PbSnMg2Se4 (R3m)

This crystal was built from PbSnZn2Te4 (R3m; itself made from PbTe by substitution) by replacing Te by Se, then replacing Zn by Mg.

We optimised the atoms and lattice with plane-wave r2SCAN in VASP, keeping the symmetry. We then ran G0W0@r2SCAN (VASP) on the result. For comparison we relaxed it with PBEsol (VASP).

Computing times, on virtual CPUs of a shared Intel Xeon server
Method | k-points | One run
r2SCAN (VASP) | 10×10×10 | 3.1 min on 8 CPUs
PBEsol (VASP) | 10×10×10 | 4.5 min on 1 CPU
G0W0@r2SCAN (VASP) | 4×4×4 | 52 min on 16 CPUs
One run is the wall time to compute the 8-atom cell from scratch, at fixed geometry with those k-points, plus any analysis of its bands, orbitals and charges, which differs between methods.

The G0W0@r2SCAN gap is rough, as its basis and k-mesh aren't fully converged. Spin-orbit coupling is left out of the properties listed below, though the crystal holds Pb.

Property | r2SCAN | G0W0@r2SCAN | PBEsol
Band gap (eV) | 0.54 | 0.78 | 0.25
Formation energy (eV/atom) | −0.951 | n/a | −0.837
Volume per atom (Å³) | 24.45 | n/a | 23.91
Harmonic-mean electron mass (m_e) | 0.326 | n/a | n/a
Harmonic-mean hole mass (m_e) | 0.25 | n/a | n/a

In r2SCAN the gap is indirect; the valence edge is mainly Se p; the conduction edge is mainly Pb p, Sn p and Se p.

At 0 K, the machine-learned potential PET-OMat-S finds no imaginary vibration in a supercell of 32 atoms.

The crystal is trigonal (R3m). Its primitive cell in POSCAR format:
PbSnMg2Se4
1.0
-4.0756 0 0
2.0378 -3.5296 0
2.0378 1.1765 13.5958
Mg Sn Se Pb
2 1 4 1
Direct
0.2429 0.6215 0.8644
0.7586 0.8793 0.6379
0.7409 0.3705 0.1114
0.9826 0.9913 0.9739
0.5012 0.2506 0.7519
0.0203 0.5101 0.5304
0.4963 0.7481 0.2444
0.2571 0.1286 0.3856

Mg has 6 Se at 2.77 to 2.82 Å; Sn has 6 Se at 2.97 to 3.01 Å; Pb has 6 Se at 3.04 to 3.07 Å.